Crystal record: Y5AuCu4 (P4/mmm)

The starting structure is a calculated one from the Alexandria database (agm003639934).

How was it computed?
r2SCAN: meta-GGA DFT (our DFT code), gave the structure
HSE06: hybrid DFT (our DFT code), at the r2SCAN geometry
PBEsol: plane-wave DFT (our DFT code), relaxed for itself
MACE-MPA-0: machine-learned potential, relaxed for itself

Computing times, on virtual CPUs of a shared Intel Xeon server
Method | k-points | One run
r2SCAN (our DFT code) | 10×10×2 | 1.7 min on 2 CPUs
r2SCAN (GPAW) | 10×10×2 | not given
PBEsol (our DFT code) | 10×10×2 | 74 s on 2 CPUs
HSE06 (our DFT code) | 10×10×2 | 2 min on 8 CPUs
HSEsol (our DFT code) | 10×10×2 | 2 min on 8 CPUs
MACE-MPA-0 | n/a | under 1 s on 1 CPU
One run is the wall time to compute the 10-atom cell from scratch, at fixed geometry with those k-points, plus any analysis of its bands, orbitals and charges, which differs between methods.

HSE06 tends to make a metal's bands too wide and its moments too large, so a GGA is often nearer to measurement. The density of states is a broadened average over interpolated bands, and can be 20% or more from the value at the Fermi level itself.

Where are the atoms?
data_Y5AuCu4
_symmetry_space_group_name_H-M 'P4/mmm'
_symmetry_Int_Tables_number 123
_cell_length_a 3.491
_cell_length_b 3.491
_cell_length_c 17.469
_cell_angle_alpha 90
_cell_angle_beta 90
_cell_angle_gamma 90
loop_
_atom_site_label
_atom_site_fract_x
_atom_site_fract_y
_atom_site_fract_z
Cu1 0.5 0.5 0.0985
Cu2 0.5 0.5 0.2949
Y1 0 0 0
Y2 0 0 0.1976
Y3 0 0 0.3945
Au1 0.5 0.5 0.5

What does the calculation predict?
Property | r2SCAN | HSE06 | PBEsol | MACE-MPA-0
Formation energy (eV/atom) | −0.377 | n/a | −0.350 | −0.367
Volume per atom (Å³) | 21.29 | n/a | 20.61 | 21.80
Bulk modulus (GPa) | n/a | n/a | 80 | 72
Density of states at E_F (states/eV per atom) | 0.57 | 0.49 | 0.61 | n/a
Shear modulus (GPa) | n/a | n/a | 35 | 35
Debye temperature from elasticity (K) | n/a | n/a | 268 | 269
Highest phonon at Γ (cm⁻¹) | n/a | n/a | 171 | 138

It has no band gap in r2SCAN. It has none in HSE06 or HSEsol either.

What is known of its stability?
At 0 K, PBEsol finds no imaginary vibration at the zone centre.